Relaxed structures: RhCo2

Films of RhCo2 with (10-10) faces were cut to different thicknesses. Each has the bulk's composition, and bare surfaces. Indices refer to the conventional cell of the ordered crystal (P-3m1). On the cubic axes of the simpler crystal in which Co and Rh aren't told apart, (10-10) is of the type {211}. The in-plane lattice was held at the bulk's, and all atoms relaxed.

RhCo2 (P-3m1), spin-polarized, relaxed in PBE (VASP):
{"group": "P-3m1", "cell": {"a": 2.606, "c": 6.245}, "sites": [["Co", "2d", "1/3", "2/3", 0.3444], ["Rh", "1a", 0, 0, 0]]}

The (10-10) surface of RhCo2 (P-3m1), 4.5 Å film, spin-polarized, relaxed in PBE (VASP):
6
Lattice="2.6062 0 0 0 6.2446 0 0 0 16.7617" pbc="T T F"
Co 0 2.116 6.736
Rh 1.303 0.006 7.235
Co 0 4.118 8.002
Co 1.303 2.127 8.76
Rh 0 6.239 9.526
Co 1.303 4.128 10.026

The (10-10) surface of RhCo2 (P-3m1), 6.8 Å film, spin-polarized, relaxed in PBE (VASP):
9
Lattice="2.6062 0 0 0 6.2446 0 0 0 19.0187" pbc="T T F"
Co 0 2.156 6.758
Rh 1.303 6.242 7.226
Co 0 4.113 8.028
Co 1.303 2.133 8.781
Rh 0 0 9.509
Co 1.303 4.112 10.237
Co 0 2.132 10.991
Rh 1.303 0.002 11.793
Co 0 4.089 12.261

The (10-10) surface of RhCo2 (P-3m1), 9.0 Å film, spin-polarized, relaxed in PBE (VASP):
12
Lattice="2.6062 0 0 0 6.2446 0 0 0 21.2757" pbc="T T F"
Co 0 2.133 6.782
Rh 1.303 6.225 7.206
Co 0 4.108 8.061
Co 1.303 2.136 8.8
Rh 0 6.241 9.509
Co 1.303 4.094 10.237
Co 0 2.151 11.039
Rh 1.303 0.003 11.766
Co 0 4.109 12.476
Co 1.303 2.136 13.215
Rh 0 0.019 14.07
Co 1.303 4.112 14.494

The (10-10) surface of RhCo2 (P-3m1), 11.3 Å film, spin-polarized, relaxed in PBE (VASP):
15
Lattice="2.6062 0 0 0 6.2446 0 0 0 23.5327" pbc="T T F"
Co 0 2.128 6.797
Rh 1.303 6.216 7.198
Co 0 4.098 8.075
Co 1.303 2.119 8.818
Rh 0 6.224 9.491
Co 1.303 4.083 10.272
Co 0 2.144 11.054
Rh 1.303 0 11.766
Co 0 4.101 12.479
Co 1.303 2.162 13.26
Rh 0 0.021 14.041
Co 1.303 4.125 14.715
Co 0 2.147 15.457
Rh 1.303 0.029 16.335
Co 0 4.117 16.736
